Crystal record: Li2HgSnS2Te2 (C2)

Li2HgSnS2Te2 was derived from Cu2HgSnS2Te2 (Fmm2) by replacing Cu by Li, then rearranging the Li and Sn atoms into a pattern of space group C2.

Structure relaxed by HSE06 in the program VASP. Relaxed separately: r2SCAN (VASP) and the machine-learned potential PET-MAD-S 1.6.

Computing times, on virtual CPUs of a shared Intel Xeon server
Method | k-points | One run
HSE06 (VASP) | 3×3×3 | 6 min on 8 CPUs
r2SCAN (VASP) | 5×5×6 | 5.9 min on 2 CPUs
LAK (VASP) | 5×5×6 | 9.9 min on 1 CPU
OFR2 (VASP) | 5×5×6 | 5.7 min on 2 CPUs
LC-ωPBE (VASP) | 3×3×3 | 2.2 min on 16 CPUs
PET-MAD-S 1.6 | n/a | under 1 s on 1 CPU
One run is the wall time to compute the 8-atom cell from scratch, at fixed geometry with those k-points, plus any analysis of its bands, orbitals and charges, which differs between methods. Semilocal runs correct the energies, forces and stresses of HSE06 (VASP) for a coarse k-mesh, and a single run's time leaves them out.

Spin-orbit coupling is left out of the properties listed below, though the crystal holds Hg and Te. The formation energy's elemental references include the S8 molecule. The HSE06 k-mesh is coarse, which can put its gap about 0.05 eV off.

Monoclinic, C2 (No. 5), with a = 8.611 Å, b = 11.842 Å, c = 6.000 Å, β = 133.9°
S 4c (0.267, 0.3965, 0.499)
Li 2b (0, 0.4857, 1/2), 2a (0, 0.3052, 0)
Sn 2b (0, 0.0125, 1/2)
Te 4c (0.240, 0.1420, 0.024)
Hg 2a (0, 0.7673, 0)

Band gap (eV): HSE06 gives 1.89, r2SCAN gives 1.44
Formation energy (eV/atom): HSE06 gives −0.686, r2SCAN gives −0.711, PET-MAD-S 1.6 gives −0.727
Volume per atom (Å³): HSE06 gives 27.57, r2SCAN gives 27.65, PET-MAD-S 1.6 gives 27.67
Bulk modulus (GPa): PET-MAD-S 1.6 gives 31

In HSE06 the gap is direct; the valence edge is mainly Te p. LC-ωPBE typically makes a semiconductor's gap 4.5 eV too wide. The hybrid LC-ωPBE in the program VASP disagrees on the band gap, giving 6.37 eV. LDA in the program VASP disagrees on the band gap, giving 0.96 eV.

At 0 K, PET-MAD-S 1.6 finds no imaginary vibration in a supercell of 64 atoms.